Relaxed structures: ZnTe

One point defect at a time was put into strained ZnTe: Zn-on-Te antisite; Zn vacancy; Te-on-Zn antisite. The perfect cell has 32 atoms. Its lattice was held, and the atoms relaxed.

ZnTe (I-4m2), under -1% of biaxial strain in the (001) plane, relaxed in PBE (VASP):
{"group": "I-4m2", "cell": {"a": 4.326, "c": 6.245}, "sites": [["Te", "2d", 0, 0.5, 0.75], ["Zn", "2a", 0, 0, 0]]}

A neutral Zn-on-Te antisite in ZnTe (I-4m2), under -1% of biaxial strain in the (001) plane, 32-atom cell, relaxed in PBE (VASP):
{"group": "I-42m", "cell": {"a": 12.237, "c": 12.491}, "sites": [["Te", "2b", 0, 0, 0.5], ["Te", "4c", 0, 0.5, 0], ["Te", "8i", 0.227, 0.227, 0.0059], ["Te", "16j", 0.0031, 0.2529, 0.7375], ["Zn", "2a", 0, 0, 0], ["Zn", "8i", 0.0921, 0.0921, 0.157], ["Zn", "8i", 0.1362, 0.1362, 0.6122], ["Zn", "16j", 0.1223, 0.3668, 0.8789]]}

A neutral Zn vacancy in ZnTe (I-4m2), under -1% of biaxial strain in the (001) plane, 32-atom cell, spin-polarized, relaxed in PBE (VASP):
{"group": "I-42m", "cell": {"a": 12.237, "c": 12.491}, "sites": [["Te", "8i", 0.1158, 0.1158, 0.8826], ["Te", "8i", 0.1256, 0.1256, 0.374], ["Te", "16j", 0.1251, 0.3735, 0.1252], ["Zn", "2b", 0, 0, 0.5], ["Zn", "4c", 0, 0.5, 0], ["Zn", "8i", 0.2456, 0.2456, 0.9957], ["Zn", "16j", 0.0046, 0.2462, 0.7534]]}

A neutral Te-on-Zn antisite in ZnTe (I-4m2), under -1% of biaxial strain in the (001) plane, 32-atom cell, relaxed in PBE (VASP):
32
Lattice="8.6526 0 6.2454 0 -8.6526 6.2454 8.6526 0 -6.2454" pbc="T T T"
Te 6.516 -0.002 -4.665
Te 11.078 -0.002 -4.409
Zn 6.377 -2.063 -3.106
Zn 10.76 -2.248 -3.007
Te 8.569 -2.154 -1.535
Te 12.938 -2.141 -1.494
Zn 4.374 -0.002 0.02
Zn 8.68 -0.002 0.005
Zn 8.589 -4.244 0.103
Zn 13 -0.002 0.152
Te 10.824 -4.382 1.522
Te 2.171 -4.275 1.522
Te 6.42 -4.374 1.602
Te 15.072 -4.283 1.602
Te 6.528 -0.002 1.571
Te 10.781 -0.002 1.599
Zn 6.377 -6.594 3.139
Zn 14.981 -6.484 3.078
Zn 6.329 -2.173 3.078
Zn 10.841 -2.224 3.055
Zn 10.76 -6.409 3.238
Te 17.249 -6.143 4.452
Te 8.596 -2.514 4.452
Te 4.262 -6.498 4.716
Te 8.569 -6.502 4.71
Te 12.914 -2.159 4.716
Te 12.938 -6.516 4.752
Te 9.407 -0.002 5.666
Zn 4.333 -4.34 6.221
Zn 12.986 -4.317 6.221
Zn 8.589 -4.412 6.349
Zn 10.841 -6.432 9.3
